Relaxed structures: TaS2

In TaS2, one Ta atom in 8 was replaced by Ni, Zn or Rh. All runs used one cell of 24 atoms, in which the atoms and the lattice relaxed.

Ni substituting for Ta in TaS2 (R-3m), 1 in 8, spin-polarized, relaxed in rVV10:
{"group": "R3m", "cell": {"a": 6.845, "c": 35.694}, "sites": [["Ni", "3a", 0, 0, 0.4176], ["S", "3a", 0, 0, 0.127], ["S", "3a", 0, 0, 0.292], ["S", "3a", 0, 0, 0.7082], ["S", "3a", 0, 0, 0.8726], ["S", "9b", 0.0049, 0.5025, 0.1251], ["S", "9b", 0.1668, 0.3336, 0.2061], ["S", "9b", 0.1668, 0.3337, 0.6254], ["S", "9b", 0.1693, 0.3385, 0.0434], ["Ta", "3a", 0, 0, 0.5824], ["Ta", "9b", 0.0003, 0.5001, 0.5824], ["Ta", "9b", 0.1667, 0.3334, 0.7509]]}

Ni substituting for Ta in TaS2 (R-3m), 1 in 8, spin-polarized, relaxed in r2SCAN+D3(BJ):
{"group": "R3m", "cell": {"a": 6.768, "c": 35.513}, "sites": [["Ni", "3a", 0, 0, 0.5824], ["S", "3a", 0, 0, 0.1268], ["S", "3a", 0, 0, 0.2912], ["S", "3a", 0, 0, 0.7085], ["S", "3a", 0, 0, 0.8734], ["S", "9b", 0.0002, 0.5001, 0.1268], ["S", "9b", 0.0002, 0.5001, 0.7085], ["S", "9b", 0.0031, 0.5015, 0.2896], ["S", "9b", 0.1682, 0.3365, 0.2085], ["Ta", "3a", 0, 0, 0.4177], ["Ta", "9b", 0.0001, 0.5, 0.5823], ["Ta", "9b", 0.1668, 0.3336, 0.751]]}

Ni substituting for Ta in TaS2 (R-3m), 1 in 8, spin-polarized, relaxed in HSE06+D3(BJ):
{"group": "R3m", "cell": {"a": 6.668, "c": 34.3}, "sites": [["Ni", "3a", 0, 0, 0.4178], ["S", "3a", 0, 0, 0.1286], ["S", "3a", 0, 0, 0.2932], ["S", "3a", 0, 0, 0.7072], ["S", "3a", 0, 0, 0.8712], ["S", "9b", 0.002, 0.501, 0.1269], ["S", "9b", 0.1668, 0.3335, 0.2045], ["S", "9b", 0.1668, 0.3335, 0.6265], ["S", "9b", 0.1678, 0.3357, 0.0421], ["Ta", "3a", 0, 0, 0.582], ["Ta", "9b", 0.0003, 0.5001, 0.5822], ["Ta", "9b", 0.1667, 0.3335, 0.7512]]}

Zn substituting for Ta in TaS2 (R-3m), 1 in 8, relaxed in rVV10:
{"group": "R3m", "cell": {"a": 6.903, "c": 35.616}, "sites": [["S", "3a", 0, 0, 0.1272], ["S", "3a", 0, 0, 0.2918], ["S", "3a", 0, 0, 0.7087], ["S", "3a", 0, 0, 0.873], ["S", "9b", 0, 0.5, 0.873], ["S", "9b", 0.0001, 0.5, 0.2917], ["S", "9b", 0.0083, 0.5041, 0.7095], ["S", "9b", 0.1687, 0.3373, 0.459], ["Ta", "3a", 0, 0, 0.5822], ["Ta", "9b", 0.0004, 0.5002, 0.5824], ["Ta", "9b", 0.0006, 0.5003, 0.4181], ["Zn", "3a", 0, 0, 0.4156]]}

Zn substituting for Ta in TaS2 (R-3m), 1 in 8, relaxed in r2SCAN+D3(BJ):
{"group": "R3m", "cell": {"a": 6.809, "c": 35.518}, "sites": [["S", "3a", 0, 0, 0.1266], ["S", "3a", 0, 0, 0.2913], ["S", "3a", 0, 0, 0.709], ["S", "3a", 0, 0, 0.8735], ["S", "9b", 0, 0.5, 0.8735], ["S", "9b", 0, 0.5, 0.2913], ["S", "9b", 0.0061, 0.503, 0.71], ["S", "9b", 0.1687, 0.3373, 0.4585], ["Ta", "3a", 0, 0, 0.5822], ["Ta", "9b", 0.0002, 0.5001, 0.4178], ["Ta", "9b", 0.0003, 0.5002, 0.5824], ["Zn", "3a", 0, 0, 0.4167]]}

Zn substituting for Ta in TaS2 (R-3m), 1 in 8, relaxed in HSE06+D3(BJ):
{"group": "R3m", "cell": {"a": 6.701, "c": 34.295}, "sites": [["S", "3a", 0, 0, 0.2074], ["S", "3a", 0, 0, 0.3714], ["S", "3a", 0, 0, 0.6286], ["S", "3a", 0, 0, 0.7931], ["S", "9b", 0, 0.5, 0.793], ["S", "9b", 0.006, 0.503, 0.2083], ["S", "9b", 0.1667, 0.3334, 0.7047], ["S", "9b", 0.1685, 0.3371, 0.9607], ["Ta", "3a", 0, 0, 0.082], ["Ta", "9b", 0.0002, 0.5001, 0.918], ["Ta", "9b", 0.0005, 0.5002, 0.0822], ["Zn", "3a", 0, 0, 0.9168]]}

Rh substituting for Ta in TaS2 (R-3m), 1 in 8, relaxed in rVV10:
24
Lattice="6.8235 -0.0009 0.0316 -3.4125 5.896 -0.013 0.0546 3.936 11.9855" pbc="T T T"
S 3.496 1.949 1.347
S -1.78 4.928 1.429
S 1.645 4.882 1.473
S 0.124 2.013 1.632
Rh 1.938 2.955 2.97
Ta 5.02 2.953 2.986
Ta 3.3 5.764 2.983
Ta -0.112 6.036 2.966
S 0.115 3.892 4.298
S -1.783 6.928 4.457
S 1.619 6.874 4.501
S 3.476 3.952 4.616
S 1.752 2.949 7.484
S 5.16 2.951 7.501
S 0.038 5.897 7.474
S 3.455 5.895 7.499
Ta 0.043 3.929 9.01
Ta 3.447 3.928 9.045
Ta -1.671 6.882 9.014
Ta 1.74 6.878 9.025
S 1.73 4.913 10.565
S 5.154 4.909 10.587
S 0.027 7.854 10.562
S 3.437 7.861 10.571

Rh substituting for Ta in TaS2 (R-3m), 1 in 8, relaxed in r2SCAN+D3(BJ):
24
Lattice="6.7325 -0.0006 0.0223 -3.3668 5.8199 -0.01 0.038 3.8819 11.9295" pbc="T T T"
S 3.433 1.93 1.358
S -1.762 4.862 1.44
S 1.624 4.808 1.484
S 0.123 1.991 1.634
Ta -0.102 5.945 2.943
Rh 1.895 2.914 2.954
Ta 4.956 2.915 2.966
Ta 3.265 5.701 2.971
S 0.117 3.836 4.268
S -1.753 6.845 4.418
S 1.595 6.786 4.46
S 3.417 3.894 4.566
S 1.713 2.909 7.462
S 5.076 2.91 7.474
S 0.023 5.818 7.454
S 3.393 5.817 7.472
Ta 0.028 3.876 8.969
Ta 3.387 3.876 8.995
Ta -1.662 6.791 8.972
Ta 1.704 6.787 8.981
S 1.696 4.847 10.497
S 5.072 4.845 10.514
S 0.015 7.752 10.495
S 3.38 7.758 10.501

Rh substituting for Ta in TaS2 (R-3m), 1 in 8, relaxed in HSE06+D3(BJ):
24
Lattice="6.619 -0.0009 0.0305 -3.3103 5.7239 -0.0161 0.0533 3.8139 11.5104" pbc="T T T"
S 3.373 1.899 1.248
S -1.739 4.782 1.309
S 1.6 4.725 1.367
S 0.13 1.968 1.507
Rh 1.859 2.868 2.842
Ta -0.094 5.837 2.827
Ta 4.88 2.868 2.86
Ta 3.216 5.62 2.868
S 0.123 3.764 4.174
S -1.725 6.744 4.31
S 1.56 6.678 4.367
S 3.349 3.829 4.461
S 1.702 2.854 7.141
S 0.039 5.716 7.13
S 5.007 2.855 7.158
S 3.352 5.714 7.155
Ta 0.045 3.805 8.657
Ta 3.345 3.805 8.693
Ta -1.619 6.674 8.66
Ta 1.689 6.669 8.674
S 1.68 4.762 10.202
S 5.004 4.759 10.227
S 0.026 7.618 10.199
S 3.336 7.627 10.206
